Relaxed structures: PtNiGeSi

Films of PtNiGeSi with (100) faces were cut to different thicknesses. Each has the bulk's composition, and bare surfaces. Indices refer to the conventional cell of the ordered crystal (Pmn21). The in-plane lattice was held at the bulk's, and all atoms relaxed.

PtNiGeSi (Pmn21), relaxed in PBE (VASP):
{"group": "Pmn2_1", "cell": {"a": 3.53, "b": 5.597, "c": 5.924}, "sites": [["Ge", "2a", 0, 0.9373, 0.4215], ["Ni", "2a", 0, 0.743, 0.8067], ["Pt", "2a", 0, 0.2756, 0.6864], ["Si", "2a", 0, 0.4272, 0.0854]]}

The (100) surface of PtNiGeSi (Pmn21), 3.5 Å film, relaxed in PBE (VASP):
8
Lattice="5.5966 0 0 0 5.9243 0 0 0 14.7651" pbc="T T F"
Ge 0 2.962 5.908
Si 2.798 0 6.221
Ni 1.398 1.481 7.383
Pt 4.215 1.481 7.382
Pt 1.382 4.443 7.383
Ni 4.198 4.443 7.382
Si 2.798 2.962 8.544
Ge 0 0 8.857

The (100) surface of PtNiGeSi (Pmn21), 5.3 Å film, relaxed in PBE (VASP):
12
Lattice="5.5966 0 0 0 5.9243 0 0 0 16.5302" pbc="T T F"
Ge 0.432 3.274 6.458
Pt 4.024 1.845 6.572
Si 3.17 5.54 6.687
Ni 1.413 1.148 6.883
Ge 5.203 0.473 8.265
Si 2.495 2.561 8.265
Ni 4.204 4.145 8.265
Pt 1.456 4.752 8.265
Ni 1.413 1.148 9.647
Si 3.17 5.54 9.843
Pt 4.024 1.845 9.958
Ge 0.432 3.274 10.072

The (100) surface of PtNiGeSi (Pmn21), 7.1 Å film, relaxed in PBE (VASP):
16
Lattice="5.5966 0 0 0 5.9243 0 0 0 18.2953" pbc="T T F"
Ge 0.502 3.294 6.299
Pt 4.089 1.861 6.624
Si 3.261 5.544 6.66
Ni 1.441 1.153 6.826
Pt 1.513 4.75 8.169
Ge 5.27 0.474 8.293
Si 2.477 2.486 8.296
Ni 4.19 4.135 8.279
Ni 1.407 1.173 10.016
Ge 0.327 3.436 10.002
Si 3.12 5.448 9.999
Pt 4.083 1.788 10.126
Ni 4.156 4.115 11.469
Si 2.335 2.582 11.635
Pt 1.507 4.823 11.671
Ge 5.094 0.332 11.996
